Relaxed structures: HfZrTiN3

Biaxial strain was applied to HfZrTiN3 in the (0001) plane. Positive strain is tensile. The atoms and the rest of the lattice relaxed, so that the only stress is the imposed one.

HfZrTiN3 (P3m1), +0.75% biaxial strain in the (0001) plane, relaxed in PBEsol (VASP):
{"group": "P3m1", "cell": {"a": 3.16, "c": 7.588}, "sites": [["Hf", "1a", 0, 0, 0.0085], ["N", "1a", 0, 0, 0.4844], ["N", "1b", "1/3", "2/3", 0.8402], ["N", "1c", "2/3", "1/3", 0.1742], ["Ti", "1b", "1/3", "2/3", 0.3349], ["Zr", "1c", "2/3", "1/3", 0.6577]]}

HfZrTiN3 (P3m1), +2.25% biaxial strain in the (0001) plane, relaxed in PBEsol (VASP):
{"group": "P3m1", "cell": {"a": 3.208, "c": 7.499}, "sites": [["Hf", "1a", 0, 0, 0.0092], ["N", "1a", 0, 0, 0.4855], ["N", "1b", "1/3", "2/3", 0.84], ["N", "1c", "2/3", "1/3", 0.1732], ["Ti", "1b", "1/3", "2/3", 0.3353], ["Zr", "1c", "2/3", "1/3", 0.6568]]}

HfZrTiN3 (P3m1), +2.25% biaxial strain in the (0001) plane, other dimensions held, relaxed in PBEsol (VASP):
{"group": "P3m1", "cell": {"a": 3.208, "c": 7.635}, "sites": [["Hf", "1a", 0, 0, 0.0087], ["N", "1a", 0, 0, 0.4855], ["N", "1b", "1/3", "2/3", 0.8405], ["N", "1c", "2/3", "1/3", 0.1726], ["Ti", "1b", "1/3", "2/3", 0.3355], ["Zr", "1c", "2/3", "1/3", 0.6572]]}
